Relaxed structures: WTi3C4

In WTi3C4, every W atom was replaced by V or Mo. Each began in the structure of WTi3C4, and the atoms and the lattice relaxed within its symmetry.

WTi3C4 (I4/mmm), relaxed in LDA (VASP):
{"group": "I4/mmm", "cell": {"a": 4.272, "c": 8.556}, "sites": [["C", "4c", 0, 0.5, 0], ["C", "4e", 0, 0, 0.248], ["Ti", "2a", 0, 0, 0], ["Ti", "4d", 0, 0.5, 0.25], ["W", "2b", 0, 0, 0.5]]}

WTi3C4 (I4/mmm), relaxed in mBEEF (VASP):
{"group": "I4/mmm", "cell": {"a": 4.303, "c": 8.635}, "sites": [["C", "4c", 0, 0.5, 0], ["C", "4e", 0, 0, 0.2485], ["Ti", "2a", 0, 0, 0], ["Ti", "4d", 0, 0.5, 0.25], ["W", "2b", 0, 0, 0.5]]}

WTi3C4 (I4/mmm), relaxed in r2SCAN+SOC (our DFT code):
{"group": "I4/mmm", "cell": {"a": 4.32, "c": 8.66}, "sites": [["C", "4c", 0, 0.5, 0], ["C", "4e", 0, 0, 0.2489], ["Ti", "2a", 0, 0, 0], ["Ti", "4d", 0, 0.5, 0.25], ["W", "2b", 0, 0, 0.5]]}

WTi3C4 (I4/mmm), relaxed in HSE06 (our DFT code):
{"group": "I4/mmm", "cell": {"a": 4.296, "c": 8.616}, "sites": [["C", "4c", 0, 0.5, 0], ["C", "4e", 0, 0, 0.2481], ["Ti", "2a", 0, 0, 0], ["Ti", "4d", 0, 0.5, 0.25], ["W", "2b", 0, 0, 0.5]]}

VTi3C4 (I4/mmm), relaxed in PBEsol (our DFT code):
{"group": "I4/mmm", "cell": {"a": 4.247, "c": 8.487}, "sites": [["C", "4c", 0, 0.5, 0], ["C", "4e", 0, 0, 0.2524], ["Ti", "2a", 0, 0, 0], ["Ti", "4d", 0, 0.5, 0.25], ["V", "2b", 0, 0, 0.5]]}

VTi3C4 (I4/mmm), relaxed in LDA (VASP):
{"group": "I4/mmm", "cell": {"a": 4.224, "c": 8.441}, "sites": [["C", "4c", 0, 0.5, 0], ["C", "4e", 0, 0, 0.2523], ["Ti", "2a", 0, 0, 0], ["Ti", "4d", 0, 0.5, 0.25], ["V", "2b", 0, 0, 0.5]]}

VTi3C4 (I4/mmm), relaxed in mBEEF (VASP):
{"group": "I4/mmm", "cell": {"a": 4.27, "c": 8.532}, "sites": [["C", "4c", 0, 0.5, 0], ["C", "4e", 0, 0, 0.2523], ["Ti", "2a", 0, 0, 0], ["Ti", "4d", 0, 0.5, 0.25], ["V", "2b", 0, 0, 0.5]]}

VTi3C4 (I4/mmm), relaxed in r2SCAN+SOC (our DFT code):
{"group": "I4/mmm", "cell": {"a": 4.281, "c": 8.548}, "sites": [["C", "4c", 0, 0.5, 0], ["C", "4e", 0, 0, 0.2525], ["Ti", "2a", 0, 0, 0], ["Ti", "4d", 0, 0.5, 0.25], ["V", "2b", 0, 0, 0.5]]}

VTi3C4 (I4/mmm), relaxed in HSE06 (our DFT code):
{"group": "I4/mmm", "cell": {"a": 4.251, "c": 8.503}, "sites": [["C", "4c", 0, 0.5, 0], ["C", "4e", 0, 0, 0.2528], ["Ti", "2a", 0, 0, 0], ["Ti", "4d", 0, 0.5, 0.25], ["V", "2b", 0, 0, 0.5]]}

MoTi3C4 (I4/mmm), relaxed in LDA (VASP):
{"group": "I4/mmm", "cell": {"a": 4.266, "c": 8.553}, "sites": [["C", "4c", 0, 0.5, 0], ["C", "4e", 0, 0, 0.2471], ["Mo", "2b", 0, 0, 0.5], ["Ti", "2a", 0, 0, 0], ["Ti", "4d", 0, 0.5, 0.25]]}

MoTi3C4 (I4/mmm), relaxed in mBEEF (VASP):
{"group": "I4/mmm", "cell": {"a": 4.303, "c": 8.65}, "sites": [["C", "4c", 0, 0.5, 0], ["C", "4e", 0, 0, 0.2467], ["Mo", "2b", 0, 0, 0.5], ["Ti", "2a", 0, 0, 0], ["Ti", "4d", 0, 0.5, 0.25]]}
